Relaxed structures: Ti2C

One point defect at a time was put into Ti2C: C vacancy; C interstitial; Ti interstitial. The perfect cell has 27 atoms. Its lattice was held, and the atoms relaxed.

A neutral C vacancy in Ti2C (P-3m1), 27-atom cell, relaxed in r2SCAN:
{"group": "R-3m", "cell": {"a": 9.178, "c": 14.744}, "sites": [["C", "6c", 0, 0, 0.3338], ["C", "18f", 0, 0.3325, 0], ["Ti", "18h", 0.1063, 0.5531, 0.5849], ["Ti", "18h", 0.1091, 0.5546, 0.255], ["Ti", "18h", 0.1109, 0.2217, 0.2546]]}

A neutral C vacancy in Ti2C (P-3m1), 27-atom cell, relaxed in PBEsol:
{"group": "R-3m", "cell": {"a": 9.097, "c": 14.63}, "sites": [["C", "6c", 0, 0, 0.3339], ["C", "18f", 0, 0.3323, 0], ["Ti", "18h", 0.1066, 0.5533, 0.5848], ["Ti", "18h", 0.1094, 0.5547, 0.2547], ["Ti", "18h", 0.1109, 0.2218, 0.2545]]}

A neutral C vacancy in Ti2C (P-3m1), 27-atom cell, relaxed in r2SCAN+rVV10:
{"group": "R-3m", "cell": {"a": 9.158, "c": 14.692}, "sites": [["C", "6c", 0, 0, 0.3337], ["C", "18f", 0, 0.3324, 0], ["Ti", "18h", 0.1067, 0.5533, 0.5846], ["Ti", "18h", 0.1092, 0.5546, 0.2547], ["Ti", "18h", 0.1109, 0.2219, 0.2542]]}

A neutral C interstitial in Ti2C (P-3m1), 27-atom cell, relaxed in r2SCAN:
{"group": "R-3m", "cell": {"a": 9.178, "c": 14.744}, "sites": [["C", "3a", 0, 0, 0], ["C", "3b", 0, 0, 0.5], ["C", "6c", 0, 0, 0.3253], ["C", "18f", 0, 0.3349, 0], ["Ti", "18h", 0.1081, 0.2161, 0.588], ["Ti", "18h", 0.1089, 0.5544, 0.5884], ["Ti", "18h", 0.111, 0.5555, 0.9209]]}

A neutral C interstitial in Ti2C (P-3m1), 27-atom cell, relaxed in PBEsol:
{"group": "R-3m", "cell": {"a": 9.097, "c": 14.63}, "sites": [["C", "3a", 0, 0, 0], ["C", "3b", 0, 0, 0.5], ["C", "6c", 0, 0, 0.326], ["C", "18f", 0, 0.3347, 0], ["Ti", "18h", 0.1084, 0.2168, 0.5877], ["Ti", "18h", 0.1092, 0.5546, 0.5882], ["Ti", "18h", 0.1108, 0.5554, 0.9207]]}

A neutral C interstitial in Ti2C (P-3m1), 27-atom cell, relaxed in r2SCAN+rVV10:
{"group": "R-3m", "cell": {"a": 9.158, "c": 14.692}, "sites": [["C", "3a", 0, 0, 0], ["C", "3b", 0, 0, 0.5], ["C", "6c", 0, 0, 0.3255], ["C", "18f", 0, 0.3349, 0], ["Ti", "18h", 0.1083, 0.2166, 0.5877], ["Ti", "18h", 0.109, 0.5545, 0.588], ["Ti", "18h", 0.1111, 0.2222, 0.2539]]}

A neutral Ti interstitial in Ti2C (P-3m1), 27-atom cell, relaxed in r2SCAN:
{"group": "R-3m", "cell": {"a": 9.178, "c": 14.744}, "sites": [["C", "3a", 0, 0, 0], ["C", "6c", 0, 0, 0.3433], ["C", "18f", 0, 0.3333, 0], ["Ti", "3b", 0, 0, 0.5], ["Ti", "18h", 0.088, 0.544, 0.2577], ["Ti", "18h", 0.1086, 0.2172, 0.919], ["Ti", "18h", 0.1101, 0.2203, 0.256]]}

A neutral Ti interstitial in Ti2C (P-3m1), 27-atom cell, relaxed in PBEsol:
{"group": "R-3m", "cell": {"a": 9.097, "c": 14.63}, "sites": [["C", "3a", 0, 0, 0], ["C", "6c", 0, 0, 0.3431], ["C", "18f", 0, 0.3331, 0], ["Ti", "3b", 0, 0, 0.5], ["Ti", "18h", 0.0889, 0.5444, 0.2574], ["Ti", "18h", 0.1091, 0.2182, 0.919], ["Ti", "18h", 0.11, 0.2201, 0.2559]]}

A neutral Ti interstitial in Ti2C (P-3m1), 27-atom cell, relaxed in r2SCAN+rVV10:
{"group": "R-3m", "cell": {"a": 9.158, "c": 14.692}, "sites": [["C", "3a", 0, 0, 0], ["C", "6c", 0, 0, 0.3432], ["C", "18f", 0, 0.3333, 0], ["Ti", "3b", 0, 0, 0.5], ["Ti", "18h", 0.0879, 0.5439, 0.2574], ["Ti", "18h", 0.1086, 0.2171, 0.9186], ["Ti", "18h", 0.1102, 0.2204, 0.2555]]}
